KNaGe7 (P3m1)

This crystal was built from K2Pb7 (P-3m1; itself made from Rb2Hg7 by substitution) by replacing 50% of the K by Na in an ordered pattern, then replacing Pb by Ge.

The geometry is from PBE (420 eV cutoff) under symmetry constraints. Values from the machine-learned potential PET-OMat-S follow a separate relaxation.

Computing times, on virtual CPUs of a shared Intel Xeon (Granite Rapids) server
Method | k-points | One run
PBE | 5×5×4 | 49 s on 1 CPU
r2SCAN+SOC | 5×5×4 | 6.8 min on 1 CPU
PET-OMat-S | n/a | under 1 s on 1 CPU
One run is the wall time to compute the 9-atom cell from scratch, at fixed geometry with those k-points, plus any analysis of its bands, orbitals and charges, which differs between methods.

The cell's proportions changed by 23% as it relaxed. The density of states is a broadened average over interpolated bands, and can be 20% or more from the value at the Fermi level itself.

{"space_group": "P3m1 (No. 156)", "abc_angstrom": [6.284, 6.284, 5.905], "angles": [90, 90, 120], "sites": [["Na", "1b", 0.3333, 0.6667, 0.8619], ["K", "1c", 0.6667, 0.3333, 0.1334], ["Ge", "3d", 0.1859, 0.3719, 0.3516], ["Ge", "3d", 0.3528, 0.1764, 0.6516], ["Ge", "1a", 0, 0, 0.995]]}

Property | PBE | PET-OMat-S
Formation energy (eV/atom) | 0.038 | 0.044
Volume per atom (Å³) | 22.44 | 22.56
Bulk modulus (GPa) | n/a | 38
Density of states at E_F (states/eV per atom) | 0.26 | n/a

It has no band gap in PBE, and the states at the Fermi level are mainly Ge p. With 7×7×5 k-points in place of 5×5×4, PBE gives a density of states at E_F of 0.33 states/eV per atom.

At 0 K, PET-OMat-S finds no imaginary vibration in a supercell of 72 atoms. In PBE it is unstable against its elements.